Relaxed structures: V3Pd

The amount of Fe in V3Pd was varied, by putting it in place of one Pd atom in cells of 32 and 16 atoms. In each cell the atoms and the lattice relaxed.

V3Pd (Pm-3n), relaxed in r2SCAN+rVV10+SOC:
{"group": "Pm-3n", "cell": {"a": 4.767}, "sites": [["Pd", "2a", 0, 0, 0], ["V", "6c", 0, 0.5, 0.25]]}

Fe substituting for Pd in V3Pd (Pm-3n), 12.5% Fe, relaxed in r2SCAN:
{"group": "Im-3", "cell": {"a": 9.522}, "sites": [["Fe", "2a", 0, 0, 0], ["Pd", "6b", 0, 0, 0.5], ["Pd", "8c", 0.25, 0.25, 0.25], ["V", "24g", 0, 0.2426, 0.1231], ["V", "24g", 0, 0.2505, 0.3751]]}

Fe substituting for Pd in V3Pd (Pm-3n), 12.5% Fe, relaxed in PBEsol:
{"group": "Im-3", "cell": {"a": 9.462}, "sites": [["Fe", "2a", 0, 0, 0], ["Pd", "6b", 0, 0, 0.5], ["Pd", "8c", 0.25, 0.25, 0.25], ["V", "24g", 0, 0.2428, 0.1229], ["V", "24g", 0, 0.2504, 0.3752]]}

Fe substituting for Pd in V3Pd (Pm-3n), 12.5% Fe, relaxed in r2SCAN+rVV10+SOC:
{"group": "Im-3", "cell": {"a": 9.495}, "sites": [["Fe", "2a", 0, 0, 0], ["Pd", "6b", 0, 0, 0.5], ["Pd", "8c", 0.25, 0.25, 0.25], ["V", "24g", 0, 0.2428, 0.1231], ["V", "24g", 0, 0.2505, 0.375]]}

Fe substituting for Pd in V3Pd (Pm-3n), 12.5% Fe, relaxed in HSE06:
{"group": "Im-3", "cell": {"a": 9.479}, "sites": [["Fe", "2a", 0, 0, 0], ["Pd", "6b", 0, 0, 0.5], ["Pd", "8c", 0.25, 0.25, 0.25], ["V", "24g", 0, 0.2408, 0.1236], ["V", "24g", 0, 0.2502, 0.376]]}

Fe substituting for Pd in V3Pd (Pm-3n), 25% Fe, relaxed in r2SCAN:
{"group": "Fm-3", "cell": {"a": 9.481}, "sites": [["Fe", "4a", 0, 0, 0], ["Pd", "4b", 0, 0, 0.5], ["Pd", "8c", 0.25, 0.25, 0.25], ["V", "48h", 0, 0.1232, 0.2421]]}

Fe substituting for Pd in V3Pd (Pm-3n), 25% Fe, relaxed in PBEsol:
{"group": "Fm-3", "cell": {"a": 9.423}, "sites": [["Fe", "4a", 0, 0, 0], ["Pd", "4b", 0, 0, 0.5], ["Pd", "8c", 0.25, 0.25, 0.25], ["V", "48h", 0, 0.123, 0.2423]]}

Fe substituting for Pd in V3Pd (Pm-3n), 25% Fe, relaxed in r2SCAN+rVV10+SOC:
{"group": "Fm-3", "cell": {"a": 9.455}, "sites": [["Fe", "4a", 0, 0, 0], ["Pd", "4b", 0, 0, 0.5], ["Pd", "8c", 0.25, 0.25, 0.25], ["V", "48h", 0, 0.1233, 0.2423]]}

Fe substituting for Pd in V3Pd (Pm-3n), 25% Fe, relaxed in HSE06:
{"group": "Fm-3", "cell": {"a": 9.429}, "sites": [["Fe", "4a", 0, 0, 0], ["Pd", "4b", 0, 0, 0.5], ["Pd", "8c", 0.25, 0.25, 0.25], ["V", "48h", 0, 0.123, 0.2413]]}
